Trigonal AuAgZn2In2 from first principles

This crystal was derived from AuAgCu2In2 (P3m1; itself made from Cu2In by substitution) by replacing Cu by Zn.

The geometry is from r2SCAN (VASP, 500 eV cutoff) under symmetry constraints. Values from PBEsol (VASP) and the machine-learned potential PET-OMat-S follow a separate relaxation.

Computing times, on virtual CPUs of a shared Intel Xeon server
Method | k-points | One run
r2SCAN (VASP) | 9×9×6 | not given
r2SCAN (GPAW) | 9×9×6 | 2.9 min on 8 CPUs
PBEsol (VASP) | 9×9×6 | not given
OFR2 (VASP) | 9×9×6 | not given
PET-OMat-S | n/a | under 1 s on 1 CPU
One run is the wall time to compute the 6-atom cell from scratch, at fixed geometry with those k-points, plus any analysis of its bands, orbitals and charges, which differs between methods.

An atom moved by 1.3 Å as the cell relaxed, so its bonds may not be those that it was built with. The cell's proportions changed by 29% as it relaxed. A machine-learned potential finds that this structure, once disturbed, distorts and gains at least 61 meV per atom. The density of states is a broadened average over interpolated bands, and can be 20% or more from the value at the Fermi level itself.

The crystal is trigonal (P3m1). Its primitive cell in extended XYZ format, in Å:
6
Lattice="4.4106 0 0 -2.2053 3.8197 0 0 0 7.1935" pbc="T T T"
Zn 0 0 1.624
Zn 0 2.546 3.575
Ag 2.205 1.273 2.442
In 2.205 1.273 5.653
In 0 2.546 0.4
Au 0 0 4.291

At 0 K, PET-OMat-S finds almost no stiffness against one strain.

Formation energy (eV/atom): r2SCAN gives −0.017, PBEsol gives −0.007, PET-OMat-S gives −0.030
Volume per atom (Å³): r2SCAN gives 20.20, PBEsol gives 19.43, PET-OMat-S gives 21.05
Density of states at E_F (states/eV per atom): r2SCAN gives 0.32, PBEsol gives 0.32

It has no band gap in r2SCAN.